Relaxed structures: Ni3SO6

In Ni3SO6, the spins of the Ni atoms were started parallel, alternating in sign from one plane of Ni to the next, or absent. Indices refer to the conventional cell of the ordered crystal (R3). The atoms, the lattice and the sizes of the moments relaxed in each state.

Ni3SO6 (R3), spins ferromagnetic, relaxed in PBE:
{"group": "R3", "cell": {"a": 4.951, "c": 13.448}, "sites": [["Ni", "3a", 0, 0, 0.4931], ["Ni", "3a", 0, 0, 0.7689], ["Ni", "3a", 0, 0, 0.9848], ["O", "9b", 0.0037, 0.2825, 0.3807], ["O", "9b", 0.0595, 0.6912, 0.8964], ["S", "3a", 0, 0, 0.2903]]}

Ni3SO6 (started in R3), spins alternating (10-10) planes, relaxed in PBE:
20
Lattice="4.9554 0.002 0.0127 0.0091 4.53 2.8488 0.013 -4.5339 5.7037" pbc="T T T"
S 2.479 -0.612 1.44
O 3.89 0.688 1.419
Ni 2.489 2.125 1.428
O 1.774 0.646 2.646
O 3.117 -1.388 2.705
Ni 4.96 1.353 2.862
Ni 0.02 4.306 2.864
O 3.282 3.144 3.103
O 1.07 3.135 4.182
Ni 2.484 -3.18 4.283
Ni 2.5 -0.225 4.298
O 0.806 -1.389 4.525
O 4.25 0.672 4.497
O 3.55 -1.396 5.616
S 4.968 -0.613 5.723
O 1.423 0.685 5.689
Ni 0.022 2.122 5.698
O 1.774 -3.861 5.918
O 4.263 0.645 6.928
O 0.65 -1.391 6.975

Ni3SO6 (R3), no spin, relaxed in PBE:
{"group": "R3", "cell": {"a": 4.92, "c": 15.207}, "sites": [["Ni", "3a", 0, 0, 0.0025], ["Ni", "3a", 0, 0, 0.4734], ["Ni", "3a", 0, 0, 0.7381], ["O", "9b", 0.002, 0.7045, 0.2305], ["O", "9b", 0.0272, 0.3414, 0.0667], ["S", "3a", 0, 0, 0.2631]]}
